Relaxed structures: Sc3Al2N5

In Sc3Al2N5, every Al atom was replaced by B, Ga, Y or In. Each began in the structure of Sc3Al2N5, and the atoms and the lattice relaxed within its symmetry.

Sc3Ga2N5 (I4/mmm), unstable to distortion according to a learned potential, relaxed in PBEsol (VASP):
{"group": "I4/mmm", "cell": {"a": 3.111, "c": 21.937}, "sites": [["Ga", "4e", 0, 0, 0.4004], ["N", "2b", 0, 0, 0.5], ["N", "4e", 0, 0, 0.0994], ["N", "4e", 0, 0, 0.3017], ["Sc", "2a", 0, 0, 0], ["Sc", "4e", 0, 0, 0.1978]]}

Sc3Ga2N5 (I4/mmm), held on the lattice of Sc3Al2N5, relaxed in PBEsol (VASP):
{"group": "I4/mmm", "cell": {"a": 3.075, "c": 21.588}, "sites": [["Ga", "4e", 0, 0, 0.4004], ["N", "2b", 0, 0, 0.5], ["N", "4e", 0, 0, 0.0995], ["N", "4e", 0, 0, 0.3017], ["Sc", "2a", 0, 0, 0], ["Sc", "4e", 0, 0, 0.198]]}
